Monoclinic PbCd2S3 from first principles

This crystal was built from PbCd2Se3 (C2/c; itself made from CdSe by substitution) by replacing Se by S.

How was it computed?
Structure relaxed by r2SCAN in the program VASP. Also run on that structure: the hybrid HSE06 (VASP). Relaxed separately: PBEsol (GPAW).

Computing times, on virtual CPUs of a shared Intel Xeon server
Method | k-points | One run
r2SCAN (VASP) | 6×6×5 | not given
PBEsol (GPAW) | 6×6×5 | 3.6 min on 6 CPUs
r2SCAN-L (VASP) | 6×6×5 | not given
r2SCAN50 (VASP) | 3×3×3 | not given
HSE06 (VASP) | 6×6×6 | not given
One run is the wall time to compute the 12-atom cell from scratch, at fixed geometry with those k-points, plus any analysis of its bands, orbitals and charges, which differs between methods. HSE06 (VASP) takes its exact exchange from every second k-point along each axis.

The HSE06 k-mesh misses a band edge, which was reached by a step of 0.08 eV along the r2SCAN bands. Spin-orbit coupling is left out of the properties listed below, though the crystal holds Pb. The formation energy's elemental references include the S8 molecule.

Where are the atoms?
The crystal is monoclinic (C2/c). Its primitive cell in extended XYZ format, in Å:
12
Lattice="3.4412 -6.0144 0.0259 3.4412 6.0144 0.0259 -2.2451 0 6.4704" pbc="T T T"
S 3.084 1.12 6.488
S 0.431 1.12 3.269
S 1.554 -1.12 0.034
S 4.206 -1.12 3.253
S 1.721 3.007 0.013
S 0.598 -3.007 3.248
Cd 1.757 -5.007 4.879
Cd 2.88 5.007 1.644
Cd 1.757 2.986 4.879
Cd 2.88 -2.986 1.644
Pb 2.88 0.997 1.644
Pb 1.757 -0.997 4.879

What does the calculation predict?
Band gap (eV): r2SCAN gives 0.70, HSE06 gives 1.07, PBEsol gives 0.16
Formation energy (eV/atom): r2SCAN gives −0.685, PBEsol gives −0.545
Volume per atom (Å³): r2SCAN gives 22.38, PBEsol gives 21.51
Harmonic-mean electron mass (m_e): r2SCAN gives 0.261

In r2SCAN the gap is indirect; the valence edge is mainly S p and Pb s; the conduction edge is mainly Cd s and Pb p. r2SCAN50 typically makes a semiconductor's gap 2.2 eV too wide. The hybrid r2SCAN50 in the program VASP disagrees on the band gap, giving 3.25 eV.

What is known of its stability?
At 0 K, the machine-learned potential PET-OMAD-S finds no imaginary vibration at the zone centre.